Relaxed structures: MgZnO2

One point defect at a time was put into MgZnO2: Zn vacancy; H interstitial. The perfect cell has 28 atoms. Its lattice was held, and the atoms relaxed.

A neutral Zn vacancy in MgZnO2 (R-3m), 28-atom cell, spin-polarized, relaxed in PBEsol (VASP):
{"group": "R-3", "cell": {"a": 7.956, "c": 14.62}, "sites": [["Mg", "3b", 0, 0, 0.5], ["Mg", "18f", 0.0503, 0.8173, 0.162], ["O", "6c", 0, 0, 0.2477], ["O", "18f", 0.0435, 0.8084, 0.4174], ["O", "18f", 0.0506, 0.7947, 0.9108], ["Zn", "18f", 0.0537, 0.8057, 0.6678]]}

A neutral Zn vacancy in MgZnO2 (R-3m), 28-atom cell, spin-polarized, relaxed in PW91 (SIESTA):
{"group": "R-3", "cell": {"a": 8.046, "c": 14.796}, "sites": [["Mg", "3b", 0, 0, 0.5], ["Mg", "18f", 0.0512, 0.8176, 0.1625], ["O", "6c", 0, 0, 0.2478], ["O", "18f", 0.0428, 0.8079, 0.4173], ["O", "18f", 0.0515, 0.7953, 0.9103], ["Zn", "18f", 0.0523, 0.8064, 0.6677]]}

A neutral H interstitial in MgZnO2 (R-3m), 28-atom cell, relaxed in PBEsol (VASP):
29
Lattice="4.5106 -0.8681 -4.8732 -1.5035 4.3403 -4.8732 3.007 3.4722 4.8732" pbc="T T T"
O 3.07 3.443 -6.055
Mg 3.059 1.706 -4.858
Mg 1.556 4.256 -4.879
Mg 4.57 4.326 -4.902
O 3.074 -0.02 -3.69
O 1.556 2.556 -3.69
O 4.546 2.582 -3.69
O 0.088 5.142 -3.739
O 3.072 5.228 -3.74
O 6.066 5.178 -3.715
Zn 1.376 0.745 -2.529
Zn 4.732 0.731 -2.527
Zn 3.068 3.644 -2.528
Zn 1.555 6.046 -2.466
Zn 0.066 3.392 -2.446
Zn 6.015 3.456 -2.447
Zn 4.599 6.084 -2.447
H 3.055 1.706 -1.974
O 0.047 1.696 -1.182
O 6.068 1.709 -1.209
O 1.553 4.311 -1.208
O 4.557 4.32 -1.182
O 3.06 6.912 -1.208
O 3.06 1.706 -0.975
Mg 1.508 2.6 -0.006
Mg 4.609 2.602 -0.007
Mg 3.041 5.177 -0.029
Mg 1.565 7.768 -0.029
O 3.009 3.429 1.133

A neutral H interstitial in MgZnO2 (R-3m), 28-atom cell, relaxed in PW91 (SIESTA):
29
Lattice="4.5616 -0.8779 -4.9322 -1.5205 4.3894 -4.9322 3.0411 3.5116 4.9322" pbc="T T T"
O 3.107 3.482 -6.134
Mg 4.622 4.372 -4.958
Mg 3.092 1.725 -4.918
Mg 1.578 4.304 -4.941
O 0.092 5.2 -3.786
O 6.134 5.237 -3.756
O 3.105 5.289 -3.784
O 3.108 -0.016 -3.724
O 1.579 2.584 -3.723
O 4.594 2.607 -3.722
Zn 4.788 0.736 -2.553
Zn 1.391 0.754 -2.553
Zn 3.102 3.686 -2.551
Zn 0.068 3.436 -2.478
Zn 6.088 3.491 -2.478
Zn 1.573 6.115 -2.498
Zn 4.646 6.15 -2.478
H 3.096 1.723 -2.005
O 0.045 1.715 -1.202
O 6.136 1.727 -1.226
O 1.57 4.36 -1.226
O 4.606 4.371 -1.202
O 3.095 6.991 -1.226
O 3.092 1.726 -1.006
Mg 1.522 2.629 -0.008
Mg 4.661 2.635 -0.008
Mg 3.076 5.239 -0.026
Mg 1.581 7.857 -0.028
O 3.044 3.466 1.147
